Relaxed structures: ZrTiTe4

Hydrostatic pressure was applied to ZrTiTe4. The atoms and the lattice relaxed at each pressure.

ZrTiTe4 (C2/m), at 1 GPa, relaxed in r2SCAN+D3(BJ) (our DFT code):
{"group": "C2/m", "cell": {"a": 14.642, "b": 3.85, "c": 6.697, "beta": 116.97}, "sites": [["Te", "4i", 0.1312, 0, 0.7871], ["Te", "4i", 0.1346, 0.5, 0.3109], ["Ti", "2d", 0, 0.5, 0.5], ["Zr", "2a", 0, 0, 0]]}

ZrTiTe4 (C2/m), at 1 GPa, relaxed in rVV10 (our DFT code):
{"group": "C2/m", "cell": {"a": 14.782, "b": 3.888, "c": 6.769, "beta": 116.97}, "sites": [["Te", "4i", 0.1324, 0, 0.7887], ["Te", "4i", 0.1357, 0.5, 0.3115], ["Ti", "2d", 0, 0.5, 0.5], ["Zr", "2a", 0, 0, 0]]}

ZrTiTe4 (C2/m), at 1 GPa, relaxed in HSE06+D3(BJ) (our DFT code):
{"group": "C2/m", "cell": {"a": 14.14, "b": 3.746, "c": 6.51, "beta": 117.11}, "sites": [["Te", "4i", 0.1372, 0, 0.7927], ["Te", "4i", 0.1404, 0.5, 0.3167], ["Ti", "2d", 0, 0.5, 0.5], ["Zr", "2a", 0, 0, 0]]}

ZrTiTe4 (C2/m), at 2 GPa, relaxed in r2SCAN+D3(BJ) (our DFT code):
{"group": "C2/m", "cell": {"a": 14.479, "b": 3.823, "c": 6.654, "beta": 117.1}, "sites": [["Te", "4i", 0.1332, 0, 0.7892], ["Te", "4i", 0.1365, 0.5, 0.3128], ["Ti", "2d", 0, 0.5, 0.5], ["Zr", "2a", 0, 0, 0]]}

ZrTiTe4 (C2/m), at 2 GPa, relaxed in rVV10 (our DFT code):
{"group": "C2/m", "cell": {"a": 14.641, "b": 3.859, "c": 6.722, "beta": 117.05}, "sites": [["Te", "4i", 0.1341, 0, 0.7905], ["Te", "4i", 0.1373, 0.5, 0.3132], ["Ti", "2d", 0, 0.5, 0.5], ["Zr", "2a", 0, 0, 0]]}

ZrTiTe4 (C2/m), at 2 GPa, relaxed in HSE06+D3(BJ) (our DFT code):
{"group": "C2/m", "cell": {"a": 14.044, "b": 3.721, "c": 6.47, "beta": 117.11}, "sites": [["Te", "4i", 0.1385, 0, 0.7941], ["Te", "4i", 0.1416, 0.5, 0.3178], ["Ti", "2d", 0, 0.5, 0.5], ["Zr", "2a", 0, 0, 0]]}

ZrTiTe4 (C2/m), at 3 GPa, relaxed in r2SCAN+D3(BJ) (our DFT code):
{"group": "C2/m", "cell": {"a": 14.348, "b": 3.798, "c": 6.612, "beta": 117.18}, "sites": [["Te", "4i", 0.1348, 0, 0.7908], ["Te", "4i", 0.1381, 0.5, 0.3143], ["Ti", "2d", 0, 0.5, 0.5], ["Zr", "2a", 0, 0, 0]]}

ZrTiTe4 (C2/m), at 3 GPa, relaxed in rVV10 (our DFT code):
{"group": "C2/m", "cell": {"a": 14.532, "b": 3.833, "c": 6.676, "beta": 117.07}, "sites": [["Te", "4i", 0.1355, 0, 0.792], ["Te", "4i", 0.1386, 0.5, 0.3145], ["Ti", "2d", 0, 0.5, 0.5], ["Zr", "2a", 0, 0, 0]]}

ZrTiTe4 (C2/m), at 3 GPa, relaxed in HSE06+D3(BJ) (our DFT code):
{"group": "C2/m", "cell": {"a": 13.963, "b": 3.697, "c": 6.432, "beta": 117.09}, "sites": [["Te", "4i", 0.1396, 0, 0.7953], ["Te", "4i", 0.1426, 0.5, 0.3187], ["Ti", "2d", 0, 0.5, 0.5], ["Zr", "2a", 0, 0, 0]]}

ZrTiTe4 (C2/m), at 3 GPa, relaxed in LDA (CP2K):
{"group": "C2/m", "cell": {"a": 14.171, "b": 3.718, "c": 6.475, "beta": 116.86}, "sites": [["Te", "4i", 0.1369, 0, 0.7932], ["Te", "4i", 0.1401, 0.5, 0.3157], ["Ti", "2d", 0, 0.5, 0.5], ["Zr", "2a", 0, 0, 0]]}
